Relaxed structures: In4AsSb3

Hydrostatic pressure was applied to In4AsSb3. The atoms and the lattice relaxed at each pressure.

In4AsSb3 (P-4m2), at 1 GPa, relaxed in PBE (VASP):
{"group": "P-4m2", "cell": {"a": 4.595, "c": 12.869}, "sites": [["As", "1c", 0.5, 0.5, 0.5], ["In", "2g", 0, 0.5, 0.1294], ["In", "2g", 0, 0.5, 0.6124], ["Sb", "1b", 0.5, 0.5, 0], ["Sb", "2e", 0, 0, 0.2584]]}

In4AsSb3 (P-4m2), at 2 GPa, relaxed in PBE (VASP):
{"group": "P-4m2", "cell": {"a": 4.562, "c": 12.773}, "sites": [["As", "1c", 0.5, 0.5, 0.5], ["In", "2g", 0, 0.5, 0.1294], ["In", "2g", 0, 0.5, 0.6123], ["Sb", "1b", 0.5, 0.5, 0], ["Sb", "2e", 0, 0, 0.2585]]}

In4AsSb3 (P-4m2), at 3 GPa, relaxed in PBE (VASP):
{"group": "P-4m2", "cell": {"a": 4.535, "c": 12.68}, "sites": [["As", "1c", 0.5, 0.5, 0.5], ["In", "2g", 0, 0.5, 0.1295], ["In", "2g", 0, 0.5, 0.6121], ["Sb", "1b", 0.5, 0.5, 0], ["Sb", "2e", 0, 0, 0.2585]]}
